Crystal record: TiTa2Ru5Al2 (P4/mmm)

The starting structure is that of TaRu (Pm-3m), with 2/5 of the Ta replaced by Al and 1/5 of the Ta replaced by Ti in one ordered arrangement.

How was it computed?
Structure relaxed by r2SCAN in our DFT code. Also run on that structure: v2-sregTM (VASP). Relaxed separately: PBEsol (our DFT code) and the machine-learned potential SevenNet-0.

Computing times, on virtual CPUs of a shared AMD EPYC server
Method | k-points | One run
r2SCAN (our DFT code) | 10×10×2 | 51 s on 1 CPU
r2SCAN (VASP) | 10×10×2 | not given
PBEsol (our DFT code) | 10×10×2 | 34 s on 1 CPU
v2-sregTM (VASP) | 10×10×2 | not given
r2SCAN+rVV10 (VASP) | 10×10×2 | not given
HSE06 (our DFT code) | 10×10×2 | 58 s on 6 CPUs
SevenNet-0 | n/a | under 1 s on 1 CPU
One run is the wall time to compute the 10-atom cell from scratch, at fixed geometry with those k-points, plus any analysis of its bands, orbitals and charges, which differs between methods.

v2-sregTM is a simplified and regularised form of Tao and Mo's meta-GGA. The density of states is a broadened average over interpolated bands, and can be 20% or more from the value at the Fermi level itself.

What does the calculation predict?
Property | Method and value
Formation energy (eV/atom) | r2SCAN gives −0.712, PBEsol gives −0.620, SevenNet-0 gives −0.672
Bulk modulus (GPa) | PBEsol gives 239, SevenNet-0 gives 230
Density of states within 0.4 eV of E_F (states/eV per atom) | r2SCAN gives 0.36, PBEsol gives 0.44, v2-sregTM gives 0.40
Shear modulus (GPa) | PBEsol gives 120, SevenNet-0 gives 54

The hybrid HSE06 in our DFT code disagrees on the density of states within 0.4 eV of E_F, giving 0.20 states/eV per atom.

What is known of its stability?
At 0 K, PBEsol finds no imaginary vibration at the zone centre.

Where are the atoms?
data_TiTa2Ru5Al2
_symmetry_space_group_name_H-M 'P4/mmm'
_symmetry_Int_Tables_number 123
_cell_length_a 3.091
_cell_length_b 3.091
_cell_length_c 15.237
_cell_angle_alpha 90
_cell_angle_beta 90
_cell_angle_gamma 90
loop_
_atom_site_label
_atom_site_fract_x
_atom_site_fract_y
_atom_site_fract_z
Al1 0.5 0.5 0.4098
Ti1 0.5 0.5 0
Ru1 0 0 0.3045
Ru2 0 0 0.1005
Ru3 0 0 0.5
Ta1 0.5 0.5 0.2078